Relaxed structures: AsTe

A uniaxial stress strained AsTe along [001]. Positive strain is tensile. The atoms and the rest of the lattice relaxed, so that the only stress is the imposed one.

AsTe (Fm-3m), unstable to distortion according to a learned potential, relaxed in PBEsol+SOC (our DFT code):
{"group": "Fm-3m", "cell": {"a": 5.852}, "sites": [["As", "4a", 0, 0, 0], ["Te", "4b", 0, 0, 0.5]]}

AsTe (Fm-3m), unstable to distortion according to a learned potential, relaxed in OFR2 (VASP):
{"group": "Fm-3m", "cell": {"a": 5.855}, "sites": [["As", "4a", 0, 0, 0], ["Te", "4b", 0, 0, 0.5]]}

AsTe (Fm-3m), unstable to distortion according to a learned potential, relaxed in r2SCAN+D3(BJ) (VASP):
{"group": "Fm-3m", "cell": {"a": 5.863}, "sites": [["As", "4a", 0, 0, 0], ["Te", "4b", 0, 0, 0.5]]}

AsTe (Fm-3m), unstable to distortion according to a learned potential, relaxed in HISS+SOC (our DFT code):
{"group": "Fm-3m", "cell": {"a": 5.852}, "sites": [["As", "4a", 0, 0, 0], ["Te", "4b", 0, 0, 0.5]]}

AsTe (Fm-3m), unstable to distortion according to a learned potential, relaxed in LDA (SIESTA):
{"group": "Fm-3m", "cell": {"a": 5.878}, "sites": [["As", "4a", 0, 0, 0], ["Te", "4b", 0, 0, 0.5]]}

AsTe (Fm-3m), -1% uniaxial strain along [001], relaxed in r2SCAN (our DFT code):
{"group": "I4/mmm", "cell": {"a": 4.182, "c": 5.844}, "sites": [["As", "2a", 0, 0, 0], ["Te", "2b", 0, 0, 0.5]]}

AsTe (Fm-3m), -1% uniaxial strain along [001], relaxed in PBEsol (VASP):
{"group": "I4/mmm", "cell": {"a": 4.144, "c": 5.792}, "sites": [["As", "2a", 0, 0, 0], ["Te", "2b", 0, 0, 0.5]]}

AsTe (Fm-3m), -1% uniaxial strain along [001], relaxed in PBEsol+SOC (our DFT code):
{"group": "I4/mmm", "cell": {"a": 4.145, "c": 5.793}, "sites": [["As", "2a", 0, 0, 0], ["Te", "2b", 0, 0, 0.5]]}

AsTe (Fm-3m), -1% uniaxial strain along [001], relaxed in OFR2 (VASP):
{"group": "I4/mmm", "cell": {"a": 4.147, "c": 5.796}, "sites": [["As", "2a", 0, 0, 0], ["Te", "2b", 0, 0, 0.5]]}

AsTe (Fm-3m), -1% uniaxial strain along [001], relaxed in r2SCAN+D3(BJ) (VASP):
{"group": "I4/mmm", "cell": {"a": 4.153, "c": 5.805}, "sites": [["As", "2a", 0, 0, 0], ["Te", "2b", 0, 0, 0.5]]}

AsTe (Fm-3m), -1% uniaxial strain along [001], relaxed in HSE06 (our DFT code):
{"group": "I4/mmm", "cell": {"a": 4.153, "c": 5.801}, "sites": [["As", "2a", 0, 0, 0], ["Te", "2b", 0, 0, 0.5]]}

AsTe (Fm-3m), -1% uniaxial strain along [001], relaxed in HISS+SOC (our DFT code):
{"group": "I4/mmm", "cell": {"a": 4.145, "c": 5.793}, "sites": [["As", "2a", 0, 0, 0], ["Te", "2b", 0, 0, 0.5]]}

AsTe (Fm-3m), -1% uniaxial strain along [001], relaxed in LDA (SIESTA):
{"group": "I4/mmm", "cell": {"a": 4.163, "c": 5.819}, "sites": [["As", "2a", 0, 0, 0], ["Te", "2b", 0, 0, 0.5]]}

AsTe (Fm-3m), -0.5% uniaxial strain along [001], relaxed in r2SCAN (our DFT code):
{"group": "I4/mmm", "cell": {"a": 4.178, "c": 5.874}, "sites": [["As", "2a", 0, 0, 0], ["Te", "2b", 0, 0, 0.5]]}

AsTe (Fm-3m), -0.5% uniaxial strain along [001], relaxed in PBEsol (VASP):
{"group": "I4/mmm", "cell": {"a": 4.141, "c": 5.821}, "sites": [["As", "2a", 0, 0, 0], ["Te", "2b", 0, 0, 0.5]]}

AsTe (Fm-3m), -0.5% uniaxial strain along [001], relaxed in PBEsol+SOC (our DFT code):
{"group": "I4/mmm", "cell": {"a": 4.142, "c": 5.822}, "sites": [["As", "2a", 0, 0, 0], ["Te", "2b", 0, 0, 0.5]]}

AsTe (Fm-3m), -0.5% uniaxial strain along [001], relaxed in OFR2 (VASP):
{"group": "I4/mmm", "cell": {"a": 4.144, "c": 5.826}, "sites": [["As", "2a", 0, 0, 0], ["Te", "2b", 0, 0, 0.5]]}

AsTe (Fm-3m), -0.5% uniaxial strain along [001], relaxed in r2SCAN+D3(BJ) (VASP):
{"group": "I4/mmm", "cell": {"a": 4.15, "c": 5.834}, "sites": [["As", "2a", 0, 0, 0], ["Te", "2b", 0, 0, 0.5]]}

AsTe (Fm-3m), -0.5% uniaxial strain along [001], relaxed in HSE06 (our DFT code):
{"group": "I4/mmm", "cell": {"a": 4.149, "c": 5.831}, "sites": [["As", "2a", 0, 0, 0], ["Te", "2b", 0, 0, 0.5]]}

AsTe (Fm-3m), -0.5% uniaxial strain along [001], relaxed in HISS+SOC (our DFT code):
{"group": "I4/mmm", "cell": {"a": 4.142, "c": 5.822}, "sites": [["As", "2a", 0, 0, 0], ["Te", "2b", 0, 0, 0.5]]}

AsTe (Fm-3m), -0.5% uniaxial strain along [001], relaxed in LDA (SIESTA):
{"group": "I4/mmm", "cell": {"a": 4.16, "c": 5.849}, "sites": [["As", "2a", 0, 0, 0], ["Te", "2b", 0, 0, 0.5]]}

AsTe (Fm-3m), +0.5% uniaxial strain along [001], relaxed in r2SCAN (our DFT code):
{"group": "I4/mmm", "cell": {"a": 4.171, "c": 5.933}, "sites": [["As", "2a", 0, 0, 0], ["Te", "2b", 0, 0, 0.5]]}

AsTe (Fm-3m), +0.5% uniaxial strain along [001], relaxed in PBEsol (VASP):
{"group": "I4/mmm", "cell": {"a": 4.133, "c": 5.88}, "sites": [["As", "2a", 0, 0, 0], ["Te", "2b", 0, 0, 0.5]]}

AsTe (Fm-3m), +0.5% uniaxial strain along [001], relaxed in PBEsol+SOC (our DFT code):
{"group": "I4/mmm", "cell": {"a": 4.134, "c": 5.881}, "sites": [["As", "2a", 0, 0, 0], ["Te", "2b", 0, 0, 0.5]]}

AsTe (Fm-3m), +0.5% uniaxial strain along [001], relaxed in OFR2 (VASP):
{"group": "I4/mmm", "cell": {"a": 4.136, "c": 5.884}, "sites": [["As", "2a", 0, 0, 0], ["Te", "2b", 0, 0, 0.5]]}

AsTe (Fm-3m), +0.5% uniaxial strain along [001], relaxed in r2SCAN+D3(BJ) (VASP):
{"group": "I4/mmm", "cell": {"a": 4.142, "c": 5.893}, "sites": [["As", "2a", 0, 0, 0], ["Te", "2b", 0, 0, 0.5]]}

AsTe (Fm-3m), +0.5% uniaxial strain along [001], relaxed in HSE06 (our DFT code):
{"group": "I4/mmm", "cell": {"a": 4.139, "c": 5.889}, "sites": [["As", "2a", 0, 0, 0], ["Te", "2b", 0, 0, 0.5]]}

AsTe (Fm-3m), +0.5% uniaxial strain along [001], relaxed in HISS+SOC (our DFT code):
{"group": "I4/mmm", "cell": {"a": 4.134, "c": 5.881}, "sites": [["As", "2a", 0, 0, 0], ["Te", "2b", 0, 0, 0.5]]}

AsTe (Fm-3m), +0.5% uniaxial strain along [001], relaxed in LDA (SIESTA):
{"group": "I4/mmm", "cell": {"a": 4.153, "c": 5.907}, "sites": [["As", "2a", 0, 0, 0], ["Te", "2b", 0, 0, 0.5]]}

AsTe (Fm-3m), +1% uniaxial strain along [001], relaxed in r2SCAN (our DFT code):
{"group": "I4/mmm", "cell": {"a": 4.167, "c": 5.963}, "sites": [["As", "2a", 0, 0, 0], ["Te", "2b", 0, 0, 0.5]]}

AsTe (Fm-3m), +1% uniaxial strain along [001], relaxed in PBEsol (VASP):
{"group": "I4/mmm", "cell": {"a": 4.131, "c": 5.909}, "sites": [["As", "2a", 0, 0, 0], ["Te", "2b", 0, 0, 0.5]]}

AsTe (Fm-3m), +1% uniaxial strain along [001], relaxed in PBEsol+SOC (our DFT code):
{"group": "I4/mmm", "cell": {"a": 4.131, "c": 5.91}, "sites": [["As", "2a", 0, 0, 0], ["Te", "2b", 0, 0, 0.5]]}

AsTe (Fm-3m), +1% uniaxial strain along [001], relaxed in OFR2 (VASP):
{"group": "I4/mmm", "cell": {"a": 4.133, "c": 5.913}, "sites": [["As", "2a", 0, 0, 0], ["Te", "2b", 0, 0, 0.5]]}

AsTe (Fm-3m), +1% uniaxial strain along [001], relaxed in r2SCAN+D3(BJ) (VASP):
{"group": "I4/mmm", "cell": {"a": 4.139, "c": 5.922}, "sites": [["As", "2a", 0, 0, 0], ["Te", "2b", 0, 0, 0.5]]}

AsTe (Fm-3m), +1% uniaxial strain along [001], relaxed in HSE06 (our DFT code):
{"group": "I4/mmm", "cell": {"a": 4.137, "c": 5.919}, "sites": [["As", "2a", 0, 0, 0], ["Te", "2b", 0, 0, 0.5]]}

AsTe (Fm-3m), +1% uniaxial strain along [001], relaxed in HISS+SOC (our DFT code):
{"group": "I4/mmm", "cell": {"a": 4.132, "c": 5.91}, "sites": [["As", "2a", 0, 0, 0], ["Te", "2b", 0, 0, 0.5]]}

AsTe (Fm-3m), +1% uniaxial strain along [001], relaxed in LDA (SIESTA):
{"group": "I4/mmm", "cell": {"a": 4.15, "c": 5.937}, "sites": [["As", "2a", 0, 0, 0], ["Te", "2b", 0, 0, 0.5]]}

AsTe (Fm-3m), +1% uniaxial strain along [001], other dimensions held, relaxed in r2SCAN (our DFT code):
{"group": "I4/mmm", "cell": {"a": 4.174, "c": 5.963}, "sites": [["As", "2a", 0, 0, 0], ["Te", "2b", 0, 0, 0.5]]}

AsTe (Fm-3m), +1% uniaxial strain along [001], other dimensions held, relaxed in PBEsol (VASP):
{"group": "I4/mmm", "cell": {"a": 4.137, "c": 5.909}, "sites": [["As", "2a", 0, 0, 0], ["Te", "2b", 0, 0, 0.5]]}

AsTe (Fm-3m), +1% uniaxial strain along [001], other dimensions held, relaxed in PBEsol+SOC (our DFT code):
{"group": "I4/mmm", "cell": {"a": 4.138, "c": 5.91}, "sites": [["As", "2a", 0, 0, 0], ["Te", "2b", 0, 0, 0.5]]}

AsTe (Fm-3m), +1% uniaxial strain along [001], other dimensions held, relaxed in OFR2 (VASP):
{"group": "I4/mmm", "cell": {"a": 4.14, "c": 5.913}, "sites": [["As", "2a", 0, 0, 0], ["Te", "2b", 0, 0, 0.5]]}

AsTe (Fm-3m), +1% uniaxial strain along [001], other dimensions held, relaxed in r2SCAN+D3(BJ) (VASP):
{"group": "I4/mmm", "cell": {"a": 4.146, "c": 5.922}, "sites": [["As", "2a", 0, 0, 0], ["Te", "2b", 0, 0, 0.5]]}

AsTe (Fm-3m), +1% uniaxial strain along [001], other dimensions held, relaxed in HSE06 (our DFT code):
{"group": "I4/mmm", "cell": {"a": 4.144, "c": 5.919}, "sites": [["As", "2a", 0, 0, 0], ["Te", "2b", 0, 0, 0.5]]}

AsTe (Fm-3m), +1% uniaxial strain along [001], other dimensions held, relaxed in HISS+SOC (our DFT code):
{"group": "I4/mmm", "cell": {"a": 4.138, "c": 5.91}, "sites": [["As", "2a", 0, 0, 0], ["Te", "2b", 0, 0, 0.5]]}

AsTe (Fm-3m), +1% uniaxial strain along [001], other dimensions held, relaxed in LDA (SIESTA):
{"group": "I4/mmm", "cell": {"a": 4.156, "c": 5.937}, "sites": [["As", "2a", 0, 0, 0], ["Te", "2b", 0, 0, 0.5]]}
